Relaxed structures: TiB

In TiB, one B atom in 16 was replaced by O or Al. All runs used one cell of 32 atoms, in which the atoms and the lattice relaxed.

TiB (Pnma), relaxed in HSE12s:
{"group": "Pnma", "cell": {"a": 6.066, "b": 3.031, "c": 4.525}, "sites": [["B", "4c", 0.0305, 0.25, 0.6014], ["Ti", "4c", 0.1781, 0.25, 0.123]]}

O substituting for B in TiB (Pnma), 1 in 16, relaxed in r2SCAN:
32
Lattice="-6.093 0 -4.6462 6.0229 0 -4.5529 -0.0351 -6.1135 -4.5996" pbc="T T T"
O 0.388 -5.349 -10.255
Ti -1.095 -3.888 -9.85
B -2.903 -5.349 -9.706
B 3.162 -5.349 -9.629
B -3.263 -3.824 -8.811
Ti -5.076 -5.349 -8.704
B 2.78 -3.813 -8.739
Ti 1.022 -2.277 -8.63
Ti 1.089 -5.349 -8.489
B -0.334 -0.915 -7.559
Ti -2.046 -5.349 -7.477
Ti 4.052 -5.349 -7.464
B 5.724 -3.67 -7.513
Ti -2.041 -2.332 -7.5
Ti 4.017 -2.253 -7.453
B -0.235 -3.841 -7.346
B 0.11 -2.291 -6.498
B 0.114 -5.349 -6.406
Ti -4.16 -0.769 -6.358
Ti -4.247 -3.869 -6.347
Ti 1.898 -3.816 -6.312
Ti 1.811 -0.716 -6.3
Ti -1.06 -0.697 -5.25
Ti -1.124 -3.82 -5.194
B -2.879 -2.286 -5.108
B 3.179 -2.299 -5.061
Ti 4.934 -0.765 -5.147
B -3.228 -0.761 -4.212
B 2.815 -0.772 -4.14
Ti 1.057 -2.308 -4.03
B -0.2 -0.744 -2.746
B 0.146 -2.294 -1.899

O substituting for B in TiB (Pnma), 1 in 16, relaxed in PBEsol:
32
Lattice="-6.0469 0 -4.6024 5.9836 0 -4.5181 -0.0317 -6.0834 -4.5602" pbc="T T T"
O 0.385 -5.323 -10.211
Ti -1.079 -3.868 -9.759
B -2.881 -5.323 -9.619
B 3.144 -5.323 -9.552
B -3.236 -3.804 -8.726
B 2.768 -3.794 -8.662
Ti -5.031 -5.323 -8.619
Ti 1.018 -2.272 -8.563
Ti 1.082 -5.323 -8.428
B -0.323 -0.911 -7.49
Ti -2.022 -5.323 -7.412
Ti 4.028 -5.323 -7.396
B 5.693 -3.651 -7.448
Ti -2.023 -2.319 -7.43
Ti 3.992 -2.244 -7.387
B -0.23 -3.822 -7.288
B 0.116 -2.283 -6.435
B 0.12 -5.323 -6.35
Ti -4.214 -3.85 -6.292
Ti 1.891 -3.8 -6.263
Ti -4.124 -0.762 -6.306
Ti 1.802 -0.713 -6.25
Ti -1.047 -0.695 -5.199
Ti -1.111 -3.802 -5.143
B -2.855 -2.275 -5.065
Ti 4.905 -0.761 -5.101
B 3.161 -2.287 -5.023
B -3.204 -0.758 -4.166
B 2.8 -0.768 -4.101
Ti 1.05 -2.29 -4.003
B -0.198 -0.741 -2.728
B 0.148 -2.28 -1.874

O substituting for B in TiB (Pnma), 1 in 16, relaxed in HSE06:
32
Lattice="-6.0683 0 -4.6268 5.9947 0 -4.529 -0.0368 -6.0865 -4.5779" pbc="T T T"
O 0.394 -5.326 -10.201
Ti -1.096 -3.881 -9.808
B -2.891 -5.326 -9.671
B 3.144 -5.326 -9.591
B -3.253 -3.807 -8.766
Ti -5.061 -5.326 -8.669
B 2.76 -3.794 -8.69
Ti 1.016 -2.26 -8.584
Ti 1.078 -5.326 -8.447
B 5.694 -3.658 -7.477
Ti -2.029 -2.322 -7.469
B -0.338 -0.907 -7.526
Ti -2.04 -5.326 -7.442
Ti 4.028 -5.326 -7.427
Ti 4.003 -2.242 -7.42
B -0.238 -3.823 -7.316
B 0.112 -2.278 -6.461
B 0.112 -5.326 -6.37
Ti -4.23 -3.852 -6.317
Ti 1.883 -3.803 -6.278
Ti -4.149 -0.762 -6.326
Ti 1.801 -0.713 -6.268
Ti -1.126 -3.81 -5.174
Ti -1.059 -0.684 -5.23
B -2.866 -2.274 -5.09
Ti 4.905 -0.755 -5.125
B 3.166 -2.291 -5.041
B -3.216 -0.758 -4.188
B 2.797 -0.771 -4.112
Ti 1.053 -2.305 -4.006
B -0.201 -0.741 -2.738
B 0.149 -2.287 -1.883

O substituting for B in TiB (Pnma), 1 in 16, relaxed in HSE12s:
32
Lattice="-6.058 0 -4.622 5.9831 0 -4.5224 -0.0374 -6.0775 -4.5722" pbc="T T T"
O 0.39 -5.318 -10.17
Ti -1.094 -3.874 -9.796
B -2.884 -5.318 -9.663
B 3.138 -5.318 -9.582
B -3.249 -3.801 -8.755
Ti -5.052 -5.318 -8.659
B 2.753 -3.789 -8.678
Ti 1.012 -2.256 -8.573
Ti 1.078 -5.318 -8.432
B 5.683 -3.659 -7.468
Ti -2.025 -2.318 -7.462
B -0.338 -0.899 -7.517
Ti -2.04 -5.318 -7.433
Ti 4.02 -5.318 -7.421
Ti 3.995 -2.24 -7.412
B -0.24 -3.818 -7.31
B 0.112 -2.273 -6.453
B 0.111 -5.318 -6.361
Ti -4.226 -3.85 -6.309
Ti 1.878 -3.794 -6.268
Ti -4.143 -0.764 -6.318
Ti 1.795 -0.709 -6.259
Ti -1.125 -3.801 -5.17
Ti -1.057 -0.685 -5.224
B -2.861 -2.271 -5.087
Ti 4.896 -0.757 -5.12
B 3.16 -2.288 -5.037
B -3.211 -0.757 -4.183
B 2.79 -0.77 -4.106
Ti 1.05 -2.302 -4.001
B -0.202 -0.74 -2.737
B 0.149 -2.285 -1.88

Al substituting for B in TiB (Pnma), 1 in 16, relaxed in r2SCAN:
32
Lattice="-6.1614 0 -4.5907 6.1749 0 -4.6086 0.0067 -6.1764 -4.5997" pbc="T T T"
Al 0.278 -5.404 -10.891
B -2.88 -5.404 -9.655
B 3.272 -5.404 -9.668
Ti -1.151 -3.773 -9.733
B 2.922 -3.867 -8.753
Ti -5.043 -5.404 -8.673
B -3.266 -3.862 -8.739
Ti 1.098 -2.359 -8.652
Ti 1.173 -5.404 -8.517
Ti -1.976 -5.404 -7.472
Ti 4.153 -5.404 -7.484
B 5.964 -3.734 -7.465
Ti -1.974 -2.331 -7.466
Ti 4.194 -2.301 -7.475
B -0.204 -0.899 -7.456
B -0.176 -3.881 -7.338
B 0.185 -2.336 -6.458
B 0.175 -5.404 -6.423
Ti -4.078 -3.747 -6.362
Ti 2.09 -0.885 -6.371
Ti 1.99 -3.857 -6.33
Ti -4.178 -0.775 -6.321
Ti -1.096 -3.863 -5.16
Ti 5.072 -0.769 -5.169
Ti -1.158 -0.859 -5.134
B -2.899 -2.318 -5.039
B 3.269 -2.314 -5.048
B 2.916 -0.765 -4.154
Ti 1.091 -2.273 -4.052
B -3.273 -0.771 -4.14
B -0.183 -0.751 -2.739
B 0.179 -2.297 -1.859

Al substituting for B in TiB (Pnma), 1 in 16, relaxed in PBEsol:
32
Lattice="-6.1159 0 -4.5603 6.1299 0 -4.5789 0.007 -6.1461 -4.5696" pbc="T T T"
Al 0.281 -5.378 -10.811
Ti -1.141 -3.75 -9.666
B -2.855 -5.378 -9.595
B 3.245 -5.378 -9.611
B -3.243 -3.843 -8.681
B 2.901 -3.848 -8.696
Ti -5.008 -5.378 -8.618
Ti 1.089 -2.349 -8.598
Ti 1.166 -5.378 -8.455
Ti -1.962 -5.378 -7.422
Ti 4.123 -5.378 -7.436
B 5.92 -3.717 -7.42
Ti -1.96 -2.32 -7.415
Ti 4.162 -2.29 -7.424
B -0.203 -0.893 -7.411
B -0.176 -3.861 -7.293
B 0.173 -5.378 -6.377
B 0.186 -2.324 -6.413
Ti 1.977 -3.839 -6.289
Ti -4.046 -3.725 -6.325
Ti 2.077 -0.885 -6.334
Ti -4.146 -0.771 -6.28
Ti -1.087 -3.845 -5.125
Ti -1.148 -0.86 -5.097
Ti 5.035 -0.765 -5.134
B -2.878 -2.307 -5.006
B 3.245 -2.303 -5.015
B -3.25 -0.767 -4.111
B 2.894 -0.761 -4.126
Ti 1.082 -2.26 -4.029
B -0.182 -0.748 -2.723
B 0.179 -2.286 -1.844

Al substituting for B in TiB (Pnma), 1 in 16, relaxed in HSE06:
32
Lattice="-6.1341 0 -4.568 6.1464 0 -4.5843 0.0062 -6.1512 -4.5761" pbc="T T T"
Al 0.28 -5.382 -10.833
Ti -1.151 -3.764 -9.686
B -2.867 -5.382 -9.612
B 3.258 -5.382 -9.622
B 2.907 -3.853 -8.7
B -3.253 -3.848 -8.688
Ti -5.017 -5.382 -8.628
Ti 1.091 -2.348 -8.605
Ti 1.168 -5.382 -8.473
Ti -1.967 -5.382 -7.436
Ti 4.134 -5.382 -7.446
B 5.934 -3.72 -7.432
Ti -1.963 -2.32 -7.43
Ti 4.177 -2.294 -7.438
B -0.206 -0.893 -7.424
B -0.179 -3.864 -7.307
B 0.177 -5.382 -6.385
B 0.183 -2.324 -6.418
Ti 1.978 -3.834 -6.297
Ti -4.062 -3.727 -6.326
Ti 2.078 -0.887 -6.334
Ti -4.162 -0.78 -6.289
Ti -1.093 -3.85 -5.134
Ti -1.157 -0.849 -5.11
Ti 5.048 -0.764 -5.142
B -2.883 -2.308 -5.022
B 3.257 -2.306 -5.03
B -3.259 -0.765 -4.112
B 2.901 -0.76 -4.124
Ti 1.085 -2.265 -4.029
B -0.185 -0.749 -2.731
B 0.177 -2.289 -1.842

Al substituting for B in TiB (Pnma), 1 in 16, relaxed in HSE12s:
32
Lattice="-6.1242 0 -4.559 6.1371 0 -4.5762 0.0064 -6.1424 -4.5676" pbc="T T T"
Al 0.278 -5.375 -10.814
Ti -1.148 -3.759 -9.668
B -2.862 -5.375 -9.596
B 3.255 -5.375 -9.606
B -3.248 -3.842 -8.67
B 2.902 -3.846 -8.681
Ti -5.009 -5.375 -8.61
Ti 1.092 -2.344 -8.588
Ti 1.165 -5.375 -8.459
Ti -1.962 -5.375 -7.422
Ti 4.128 -5.375 -7.432
B 5.924 -3.716 -7.421
Ti -1.959 -2.316 -7.417
Ti 4.172 -2.29 -7.425
B -0.206 -0.89 -7.412
B -0.179 -3.858 -7.295
B 0.178 -5.375 -6.371
B 0.185 -2.32 -6.404
Ti 1.975 -3.832 -6.284
Ti -4.056 -3.726 -6.313
Ti 2.075 -0.881 -6.321
Ti -4.156 -0.775 -6.276
Ti -1.091 -3.843 -5.126
Ti -1.155 -0.848 -5.101
Ti 5.039 -0.763 -5.135
B -2.877 -2.305 -5.015
B 3.254 -2.302 -5.024
B -3.254 -0.765 -4.102
B 2.896 -0.76 -4.114
Ti 1.085 -2.263 -4.02
B -0.185 -0.749 -2.728
B 0.178 -2.287 -1.836
